Magnetic moments of Mn4SiP8 (I41/a)

The starting structure is that of Cu4SiP8 (I41/a), with Cu replaced by Mn.

Method
VASP relaxed the atoms and the lattice in PBE, with PBE PAW potentials (Si, P, Mn_pv), a 520 eV cutoff, Gaussian smearing of 0.1 eV and 5×5×5 k-points along the computed cell's own vectors. The spins are collinear and spin–orbit coupling is left out, so no moment has an orbital part. An atom's moment is the part within a sphere round it, so the atoms' moments needn't add up to the cell's. In a test, such moments on V to Ni lay typically 0.2 to 0.4 μB from measured ordered moments. In a test, a search of spin orders like the one below ended with antiparallel spins for three in four known antiferromagnets, and with parallel ones for seven in eight ferromagnets.

Computing times, on virtual CPUs of a shared Intel Xeon server
Method | k-points | Work | Runs | Total CPU time
PBE (VASP) | 5×5×5 | 1 cell of 26 atoms, relaxed | 5 | 8.4 h
A total includes any relaxation, mostly from another method's geometry, and further runs for band edges, spin states, other properties or references, whose cells and meshes can differ.

The atoms moved far, or the cell changed much in shape, as it relaxed. So its bonds may not be those of the starting structure. The PBE formation energy is against the pure elements, each relaxed by the same method, and has no fitted corrections. In a test on known compounds, such values lay typically 0.05 eV per atom from measured enthalpies, and over 0.18 in one case of ten. It doesn't show whether the crystal is stable against other compounds.

Results
Net spin moment of the 26-atom cell: PBE gives 8.88 μB
Formation energy: PBE gives −0.141 eV/atom
Volume: PBE gives 15.38 Å³ per atom

In PBE the state given has parallel spins, and no gap or one of under 0.1 eV. Its spins started with sizes of 4 μB on Mn. The crystal was first relaxed from a start with parallel spins, and two other patterns of signs were then tried at that geometry. The first state is the one given. The nearest other had antiparallel spins that don't cancel, with a net moment of 6.19 μB for this cell, and lay 5 meV per atom of Mn above it. So small a difference leaves the true order open. The relaxation kept the symmetry of the atoms and their starting spins. Any distortions of under 0.02 Å were then averaged out.

Structure
The crystal is tetragonal (I41/a). Its 26-atom cell in fractional coordinates:
a, b, c = 8.509, 8.509, 8.509 Å; α, β, γ = 98.26°, 98.26°, 135.44°
Si 0 0 0
Si 0.75 0.25 0.5
P 0.1091 0.3977 0.5635
P 0.1477 0.0842 0.7886
P 0.4544 0.8909 0.2886
P 0.9158 0.7044 0.0635
P 0.6409 0.8523 0.9365
P 0.6023 0.1658 0.7114
P 0.2956 0.3591 0.2114
P 0.8342 0.5456 0.4365
P 0.9404 0.3881 0.136
P 0.5544 0.1904 0.0524
P 0.1381 0.502 0.9476
P 0.252 0.8044 0.864
P 0.8096 0.8619 0.364
P 0.1956 0.0596 0.4476
P 0.6119 0.748 0.5524
P 0.498 0.4456 0.636
Mn 0.1098 0.7435 0.3014
Mn 0.5584 0.3598 0.8663
Mn 0.4935 0.6921 0.1337
Mn 0.4421 0.8084 0.6986
Mn 0.6402 0.5065 0.1986
Mn 0.1916 0.8902 0.6337
Mn 0.2565 0.5579 0.3663
Mn 0.3079 0.4416 0.8014

Spin moments in μB, in the same order of atoms:
PBE: 0.03 0.03 −0.05 −0.05 −0.05 −0.05 −0.05 −0.05 −0.05 −0.05 −0.04 −0.04 −0.04 −0.04 −0.04 −0.04 −0.04 −0.04 1.20 1.20 1.20 1.20 1.20 1.20 1.20 1.20